Relaxed structures: GaAl2BP4

In GaAl2BP4, every P atom was replaced by As or Sb. Each began in the structure of GaAl2BP4, and the atoms and the lattice relaxed within its symmetry.

GaAl2BP4 (P3m1), relaxed in r2SCAN (our DFT code):
{"group": "P3m1", "cell": {"a": 3.699, "c": 12.354}, "sites": [["Al", "1a", 0, 0, 0.9994], ["Al", "1b", "1/3", "2/3", 0.2622], ["B", "1a", 0, 0, 0.5065], ["Ga", "1b", "1/3", "2/3", 0.7387], ["P", "1a", 0, 0, 0.1905], ["P", "1a", 0, 0, 0.6674], ["P", "1b", "1/3", "2/3", 0.4552], ["P", "1b", "1/3", "2/3", 0.9282]]}

GaAl2BP4 (P3m1), relaxed in r2SCAN-L (VASP):
{"group": "P3m1", "cell": {"a": 3.693, "c": 12.324}, "sites": [["Al", "1a", 0, 0, 0.9997], ["Al", "1b", "1/3", "2/3", 0.262], ["B", "1a", 0, 0, 0.5061], ["Ga", "1b", "1/3", "2/3", 0.739], ["P", "1a", 0, 0, 0.1906], ["P", "1a", 0, 0, 0.667], ["P", "1b", "1/3", "2/3", 0.4547], ["P", "1b", "1/3", "2/3", 0.929]]}

GaAl2BAs4 (P3m1), relaxed in r2SCAN (our DFT code):
{"group": "P3m1", "cell": {"a": 3.852, "c": 12.826}, "sites": [["Al", "1a", 0, 0, 0.9993], ["Al", "1b", "1/3", "2/3", 0.2607], ["As", "1a", 0, 0, 0.1902], ["As", "1a", 0, 0, 0.6691], ["As", "1b", "1/3", "2/3", 0.4539], ["As", "1b", "1/3", "2/3", 0.9293], ["B", "1a", 0, 0, 0.506], ["Ga", "1b", "1/3", "2/3", 0.7395]]}

GaAl2BAs4 (P3m1), relaxed in PBEsol (our DFT code):
{"group": "P3m1", "cell": {"a": 3.839, "c": 12.821}, "sites": [["Al", "1a", 0, 0, 0.9995], ["Al", "1b", "1/3", "2/3", 0.2619], ["As", "1a", 0, 0, 0.1902], ["As", "1a", 0, 0, 0.6681], ["As", "1b", "1/3", "2/3", 0.4551], ["As", "1b", "1/3", "2/3", 0.9286], ["B", "1a", 0, 0, 0.5054], ["Ga", "1b", "1/3", "2/3", 0.7392]]}

GaAl2BAs4 (P3m1), relaxed in r2SCAN-L (VASP):
{"group": "P3m1", "cell": {"a": 3.856, "c": 12.835}, "sites": [["Al", "1a", 0, 0, 0.9996], ["Al", "1b", "1/3", "2/3", 0.2607], ["As", "1a", 0, 0, 0.1903], ["As", "1a", 0, 0, 0.6687], ["As", "1b", "1/3", "2/3", 0.4534], ["As", "1b", "1/3", "2/3", 0.9301], ["B", "1a", 0, 0, 0.5054], ["Ga", "1b", "1/3", "2/3", 0.7398]]}

GaAl2BSb4 (P3m1), relaxed in r2SCAN (our DFT code):
{"group": "P3m1", "cell": {"a": 4.186, "c": 13.957}, "sites": [["Al", "1a", 0, 0, 0.9992], ["Al", "1b", "1/3", "2/3", 0.2613], ["B", "1a", 0, 0, 0.5047], ["Ga", "1b", "1/3", "2/3", 0.7397], ["Sb", "1a", 0, 0, 0.1902], ["Sb", "1a", 0, 0, 0.6701], ["Sb", "1b", "1/3", "2/3", 0.4541], ["Sb", "1b", "1/3", "2/3", 0.9286]]}

GaAl2BSb4 (P3m1), relaxed in r2SCAN-L (VASP):
{"group": "P3m1", "cell": {"a": 4.188, "c": 13.949}, "sites": [["Al", "1a", 0, 0, 0.9996], ["Al", "1b", "1/3", "2/3", 0.2616], ["B", "1a", 0, 0, 0.504], ["Ga", "1b", "1/3", "2/3", 0.7396], ["Sb", "1a", 0, 0, 0.1905], ["Sb", "1a", 0, 0, 0.6696], ["Sb", "1b", "1/3", "2/3", 0.4538], ["Sb", "1b", "1/3", "2/3", 0.9292]]}

GaAl2BAs4 (P3m1), held on the lattice of GaAl2BP4, relaxed in r2SCAN (our DFT code):
{"group": "P3m1", "cell": {"a": 3.699, "c": 12.354}, "sites": [["Al", "1a", 0, 0, 0.0004], ["Al", "1b", "1/3", "2/3", 0.2624], ["As", "1a", 0, 0, 0.1899], ["As", "1a", 0, 0, 0.6681], ["As", "1b", "1/3", "2/3", 0.4545], ["As", "1b", "1/3", "2/3", 0.9287], ["B", "1a", 0, 0, 0.5036], ["Ga", "1b", "1/3", "2/3", 0.7404]]}

GaAl2BAs4 (P3m1), held on the lattice of GaAl2BP4, relaxed in PBEsol (our DFT code):
{"group": "P3m1", "cell": {"a": 3.681, "c": 12.345}, "sites": [["Al", "1a", 0, 0, 0.0008], ["Al", "1b", "1/3", "2/3", 0.2636], ["As", "1a", 0, 0, 0.1899], ["As", "1a", 0, 0, 0.6671], ["As", "1b", "1/3", "2/3", 0.4556], ["As", "1b", "1/3", "2/3", 0.9279], ["B", "1a", 0, 0, 0.503], ["Ga", "1b", "1/3", "2/3", 0.7402]]}

GaAl2BAs4 (P3m1), held on the lattice of GaAl2BP4, relaxed in r2SCAN-L (VASP):
{"group": "P3m1", "cell": {"a": 3.693, "c": 12.324}, "sites": [["Al", "1a", 0, 0, 0.0008], ["Al", "1b", "1/3", "2/3", 0.2624], ["As", "1a", 0, 0, 0.1901], ["As", "1a", 0, 0, 0.6677], ["As", "1b", "1/3", "2/3", 0.4541], ["As", "1b", "1/3", "2/3", 0.9294], ["B", "1a", 0, 0, 0.5029], ["Ga", "1b", "1/3", "2/3", 0.7406]]}
